Relaxed structures: HfZr3O8

In HfZr3O8, every O atom was replaced by S or Se. Each began in the structure of HfZr3O8, and the atoms and the lattice relaxed within its symmetry.

HfZr3S8 (Pmm2), unstable to distortion according to a learned potential, relaxed in PBE (VASP):
{"group": "Pmm2", "cell": {"a": 4.408, "b": 8.805, "c": 6.407}, "sites": [["Hf", "1d", 0.5, 0.5, 0.4991], ["S", "1a", 0, 0, 0.2995], ["S", "1a", 0, 0, 0.7999], ["S", "1b", 0, 0.5, 0.3024], ["S", "1b", 0, 0.5, 0.7982], ["S", "2h", 0.5, 0.2518, 0.6992], ["S", "2h", 0.5, 0.253, 0.2009], ["Zr", "1c", 0.5, 0, 0.5004], ["Zr", "2g", 0, 0.251, 0.0001]]}

HfZr3Se8 (Pmm2), unstable to distortion according to a learned potential, relaxed in PBE (VASP):
{"group": "Pmm2", "cell": {"a": 4.645, "b": 9.273, "c": 6.735}, "sites": [["Hf", "1d", 0.5, 0.5, 0.4995], ["Se", "1a", 0, 0, 0.2968], ["Se", "1a", 0, 0, 0.7971], ["Se", "1b", 0, 0.5, 0.2996], ["Se", "1b", 0, 0.5, 0.7958], ["Se", "2h", 0.5, 0.2518, 0.7021], ["Se", "2h", 0.5, 0.2524, 0.2034], ["Zr", "1c", 0.5, 0, 0.4999], ["Zr", "2g", 0, 0.2509, 0.0002]]}
